Relaxed structures: Na3SbS4

In Na3SbS4, every Sb atom was replaced by As or Bi. Each began in the structure of Na3SbS4, and the atoms and the lattice relaxed within its symmetry.

Na3SbS4 (I-43m), relaxed in HSE06 (VASP):
{"group": "I-43m", "cell": {"a": 7.2}, "sites": [["Na", "6b", 0, 0, 0.5], ["S", "8c", 0.1872, 0.1872, 0.8128], ["Sb", "2a", 0, 0, 0]]}

Na3SbS4 (I-43m), relaxed in LDA (SIESTA):
{"group": "I-43m", "cell": {"a": 7.001}, "sites": [["Na", "6b", 0, 0, 0.5], ["S", "8c", 0.1959, 0.1959, 0.8041], ["Sb", "2a", 0, 0, 0]]}

Na3AsS4 (I-43m), relaxed in LDA (SIESTA):
{"group": "I-43m", "cell": {"a": 6.874}, "sites": [["As", "2a", 0, 0, 0], ["Na", "6b", 0, 0, 0.5], ["S", "8c", 0.1864, 0.1864, 0.8136]]}

Na3BiS4 (I-43m), relaxed in PBEsol (VASP):
{"group": "I-43m", "cell": {"a": 7.143}, "sites": [["Bi", "2a", 0, 0, 0], ["Na", "6b", 0, 0, 0.5], ["S", "8c", 0.1988, 0.1988, 0.8012]]}

Na3BiS4 (I-43m), relaxed in r2SCAN (VASP):
{"group": "I-43m", "cell": {"a": 7.205}, "sites": [["Bi", "2a", 0, 0, 0], ["Na", "6b", 0, 0, 0.5], ["S", "8c", 0.1964, 0.1964, 0.8036]]}

Na3BiS4 (I-43m), relaxed in LDA (SIESTA):
{"group": "I-43m", "cell": {"a": 7.041}, "sites": [["Bi", "2a", 0, 0, 0], ["Na", "6b", 0, 0, 0.5], ["S", "8c", 0.2041, 0.2041, 0.7959]]}

Na3BiS4 (I-43m), held on the lattice of Na3SbS4, relaxed in HSE06 (VASP):
{"group": "I-43m", "cell": {"a": 7.2}, "sites": [["Bi", "2a", 0, 0, 0], ["Na", "6b", 0, 0, 0.5], ["S", "8c", 0.1949, 0.1949, 0.8051]]}

Na3BiS4 (I-43m), held on the lattice of Na3SbS4, relaxed in PBEsol (VASP):
{"group": "I-43m", "cell": {"a": 7.105}, "sites": [["Bi", "2a", 0, 0, 0], ["Na", "6b", 0, 0, 0.5], ["S", "8c", 0.1997, 0.1997, 0.8003]]}

Na3BiS4 (I-43m), held on the lattice of Na3SbS4, relaxed in r2SCAN (VASP):
{"group": "I-43m", "cell": {"a": 7.164}, "sites": [["Bi", "2a", 0, 0, 0], ["Na", "6b", 0, 0, 0.5], ["S", "8c", 0.1974, 0.1974, 0.8026]]}

Na3BiS4 (I-43m), held on the lattice of Na3SbS4, relaxed in LDA (SIESTA):
{"group": "I-43m", "cell": {"a": 7.001}, "sites": [["Bi", "2a", 0, 0, 0], ["Na", "6b", 0, 0, 0.5], ["S", "8c", 0.2052, 0.2052, 0.7948]]}
